Relaxed structures: TaNbVN3

The amount of C in TaNbVN3 was varied, by putting it in place of one N atom (next to 2 Ta and 4 V) in cells of 30 and 12 atoms. In each cell the atoms and the lattice relaxed.

TaNbVN3 (Amm2), relaxed in r2SCAN (VASP):
{"group": "Amm2", "cell": {"a": 2.814, "b": 2.897, "c": 14.922}, "sites": [["N", "2a", 0, 0, 0.1095], ["N", "2a", 0, 0, 0.4412], ["N", "2a", 0, 0, 0.7829], ["Nb", "2b", 0.5, 0, 0.2257], ["Ta", "2b", 0.5, 0, 0.5515], ["V", "2b", 0.5, 0, 0.8891]]}

C substituting for N (next to 2 Ta and 4 V) in TaNbVN3 (Amm2), 6.67% C, relaxed in r2SCAN (VASP):
30
Lattice="5.6257 2.8986 0 2.8129 -5.7973 0 -2.8128 -1.4493 -7.4814" pbc="T T T"
N -0.005 -5.797 -6.607
N -0.004 -2.904 -6.603
N 2.817 -2.894 -6.603
C 0 0 -6.576
N 2.818 -0.001 -6.607
V 1.41 -4.353 -5.824
V 4.214 -4.349 -5.825
V -1.401 -1.448 -5.825
V 1.403 -1.444 -5.824
V 4.219 -1.449 -5.825
N 2.812 -4.341 -4.227
N 0.001 -1.456 -4.227
N 5.623 -1.451 -4.233
N 2.816 -1.448 -4.233
N 2.813 1.449 -4.232
Nb 1.407 -5.797 -3.381
Nb 1.406 -2.899 -3.374
Nb 4.219 -2.896 -3.378
Nb 1.406 0 -3.381
Nb 4.219 -0.003 -3.378
N 2.809 -2.891 -1.637
N 5.626 -2.895 -1.646
N 0 0 -1.64
N 2.813 -0.004 -1.646
N 5.63 -0.007 -1.637
Ta 4.223 -4.346 -0.773
Ta 7.033 -1.452 -0.769
Ta 1.406 -1.447 -0.769
Ta 4.219 -1.449 -0.767
Ta 4.215 1.448 -0.773

C substituting for N (next to 2 Ta and 4 V) in TaNbVN3 (Amm2), 6.67% C, relaxed in PBEsol (VASP):
30
Lattice="5.591 2.8795 0 2.7957 -5.7594 0 -2.7955 -1.4398 -7.4346" pbc="T T T"
N -0.003 -5.758 -6.556
N -0.004 -2.884 -6.553
N 2.8 -2.876 -6.553
N 2.799 -0.001 -6.556
C 0 0 -6.526
V 1.4 -4.322 -5.783
V 4.191 -4.319 -5.784
V -1.395 -1.44 -5.784
V 1.396 -1.437 -5.783
V 4.193 -1.44 -5.785
N 2.795 -4.314 -4.207
N 0.001 -1.445 -4.207
N 2.798 -1.439 -4.211
N 5.589 -1.441 -4.211
N 2.796 1.44 -4.21
Nb 1.399 -5.759 -3.361
Nb 1.398 -2.88 -3.354
Nb 4.193 -2.878 -3.358
Nb 1.397 0 -3.361
Nb 4.193 -0.002 -3.358
N 2.792 -2.873 -1.633
N 5.591 -2.876 -1.641
N 0 0 -1.636
N 2.795 -0.004 -1.641
N 5.595 -0.007 -1.633
Ta 4.197 -4.318 -0.77
Ta 1.397 -1.438 -0.766
Ta 4.193 -1.44 -0.764
Ta 6.989 -1.442 -0.766
Ta 4.19 1.438 -0.77

C substituting for N (next to 2 Ta and 4 V) in TaNbVN3 (Amm2), 16.7% C, relaxed in r2SCAN (VASP):
12
Lattice="2.8112 2.9046 0.0002 -2.8112 2.9046 0.0002 0 -1.4517 7.5077" pbc="T T T"
N 0 1.452 0.884
C 0 4.358 0.9
V -1.406 2.905 1.659
V 1.406 2.905 1.659
N 0 0.008 3.268
N 0 2.898 3.268
Nb -1.406 1.452 4.117
Nb 1.406 1.452 4.117
N 0 1.461 5.854
N 0 4.349 5.853
Ta -1.402 2.905 6.735
Ta 1.402 2.905 6.735

C substituting for N (next to 2 Ta and 4 V) in TaNbVN3 (Amm2), 16.7% C, relaxed in PBEsol (VASP):
12
Lattice="2.7948 2.8861 0.0002 -2.7948 2.8861 0.0002 0 -1.4424 7.4559" pbc="T T T"
N 0 1.443 0.886
C 0 4.33 0.902
V -1.398 2.886 1.654
V 1.398 2.886 1.654
N 0 0.006 3.239
N 0 2.88 3.24
Nb -1.398 1.443 4.087
Nb 1.398 1.443 4.087
N 0 1.452 5.809
N 0 4.321 5.807
Ta -1.395 2.886 6.686
Ta 1.395 2.886 6.686
